Relaxed structures: VRuIrGa

Hydrostatic pressure was applied to VRuIrGa. The atoms and the lattice relaxed at each pressure.

VRuIrGa (F-43m), spin-polarized, relaxed in r2SCAN+rVV10 (VASP):
{"group": "F-43m", "cell": {"a": 6.008}, "sites": [["Ga", "4b", 0, 0, 0.5], ["Ir", "4d", 0.25, 0.25, 0.75], ["Ru", "4c", 0.25, 0.25, 0.25], ["V", "4a", 0, 0, 0]]}

VRuIrGa (F-43m), spin-polarized, relaxed in HSE06 (our DFT code):
{"group": "F-43m", "cell": {"a": 5.996}, "sites": [["Ga", "4b", 0, 0, 0.5], ["Ir", "4d", 0.25, 0.25, 0.75], ["Ru", "4c", 0.25, 0.25, 0.25], ["V", "4a", 0, 0, 0]]}

VRuIrGa (F-43m), at 1.5 GPa, spin-polarized, relaxed in r2SCAN (our DFT code):
{"group": "F-43m", "cell": {"a": 6.002}, "sites": [["Ga", "4b", 0, 0, 0.5], ["Ir", "4d", 0.25, 0.25, 0.75], ["Ru", "4c", 0.25, 0.25, 0.25], ["V", "4a", 0, 0, 0]]}

VRuIrGa (F-43m), at 1.5 GPa, spin-polarized, relaxed in PBEsol (our DFT code):
{"group": "F-43m", "cell": {"a": 5.977}, "sites": [["Ga", "4b", 0, 0, 0.5], ["Ir", "4d", 0.25, 0.25, 0.75], ["Ru", "4c", 0.25, 0.25, 0.25], ["V", "4a", 0, 0, 0]]}

VRuIrGa (F-43m), at 1.5 GPa, spin-polarized, relaxed in LDA (GPAW):
{"group": "F-43m", "cell": {"a": 5.935}, "sites": [["Ga", "4b", 0, 0, 0.5], ["Ir", "4d", 0.25, 0.25, 0.75], ["Ru", "4c", 0.25, 0.25, 0.25], ["V", "4a", 0, 0, 0]]}

VRuIrGa (F-43m), at 1.5 GPa, spin-polarized, relaxed in r2SCAN+rVV10 (VASP):
{"group": "F-43m", "cell": {"a": 5.997}, "sites": [["Ga", "4b", 0, 0, 0.5], ["Ir", "4d", 0.25, 0.25, 0.75], ["Ru", "4c", 0.25, 0.25, 0.25], ["V", "4a", 0, 0, 0]]}

VRuIrGa (F-43m), at 1.5 GPa, spin-polarized, relaxed in HSE06 (our DFT code):
{"group": "F-43m", "cell": {"a": 5.985}, "sites": [["Ga", "4b", 0, 0, 0.5], ["Ir", "4d", 0.25, 0.25, 0.75], ["Ru", "4c", 0.25, 0.25, 0.25], ["V", "4a", 0, 0, 0]]}

VRuIrGa (F-43m), at 3 GPa, spin-polarized, relaxed in r2SCAN (our DFT code):
{"group": "F-43m", "cell": {"a": 5.991}, "sites": [["Ga", "4b", 0, 0, 0.5], ["Ir", "4d", 0.25, 0.25, 0.75], ["Ru", "4c", 0.25, 0.25, 0.25], ["V", "4a", 0, 0, 0]]}

VRuIrGa (F-43m), at 3 GPa, spin-polarized, relaxed in PBEsol (our DFT code):
{"group": "F-43m", "cell": {"a": 5.966}, "sites": [["Ga", "4b", 0, 0, 0.5], ["Ir", "4d", 0.25, 0.25, 0.75], ["Ru", "4c", 0.25, 0.25, 0.25], ["V", "4a", 0, 0, 0]]}

VRuIrGa (F-43m), at 3 GPa, spin-polarized, relaxed in LDA (GPAW):
{"group": "F-43m", "cell": {"a": 5.925}, "sites": [["Ga", "4b", 0, 0, 0.5], ["Ir", "4d", 0.25, 0.25, 0.75], ["Ru", "4c", 0.25, 0.25, 0.25], ["V", "4a", 0, 0, 0]]}

VRuIrGa (F-43m), at 3 GPa, spin-polarized, relaxed in r2SCAN+rVV10 (VASP):
{"group": "F-43m", "cell": {"a": 5.986}, "sites": [["Ga", "4b", 0, 0, 0.5], ["Ir", "4d", 0.25, 0.25, 0.75], ["Ru", "4c", 0.25, 0.25, 0.25], ["V", "4a", 0, 0, 0]]}

VRuIrGa (F-43m), at 3 GPa, spin-polarized, relaxed in HSE06 (our DFT code):
{"group": "F-43m", "cell": {"a": 5.974}, "sites": [["Ga", "4b", 0, 0, 0.5], ["Ir", "4d", 0.25, 0.25, 0.75], ["Ru", "4c", 0.25, 0.25, 0.25], ["V", "4a", 0, 0, 0]]}

VRuIrGa (F-43m), at 4.5 GPa, spin-polarized, relaxed in r2SCAN (our DFT code):
{"group": "F-43m", "cell": {"a": 5.98}, "sites": [["Ga", "4b", 0, 0, 0.5], ["Ir", "4d", 0.25, 0.25, 0.75], ["Ru", "4c", 0.25, 0.25, 0.25], ["V", "4a", 0, 0, 0]]}

VRuIrGa (F-43m), at 4.5 GPa, spin-polarized, relaxed in PBEsol (our DFT code):
{"group": "F-43m", "cell": {"a": 5.955}, "sites": [["Ga", "4b", 0, 0, 0.5], ["Ir", "4d", 0.25, 0.25, 0.75], ["Ru", "4c", 0.25, 0.25, 0.25], ["V", "4a", 0, 0, 0]]}

VRuIrGa (F-43m), at 4.5 GPa, spin-polarized, relaxed in LDA (GPAW):
{"group": "F-43m", "cell": {"a": 5.915}, "sites": [["Ga", "4b", 0, 0, 0.5], ["Ir", "4d", 0.25, 0.25, 0.75], ["Ru", "4c", 0.25, 0.25, 0.25], ["V", "4a", 0, 0, 0]]}

VRuIrGa (F-43m), at 4.5 GPa, spin-polarized, relaxed in r2SCAN+rVV10 (VASP):
{"group": "F-43m", "cell": {"a": 5.975}, "sites": [["Ga", "4b", 0, 0, 0.5], ["Ir", "4d", 0.25, 0.25, 0.75], ["Ru", "4c", 0.25, 0.25, 0.25], ["V", "4a", 0, 0, 0]]}

VRuIrGa (F-43m), at 4.5 GPa, spin-polarized, relaxed in HSE06 (our DFT code):
{"group": "F-43m", "cell": {"a": 5.963}, "sites": [["Ga", "4b", 0, 0, 0.5], ["Ir", "4d", 0.25, 0.25, 0.75], ["Ru", "4c", 0.25, 0.25, 0.25], ["V", "4a", 0, 0, 0]]}
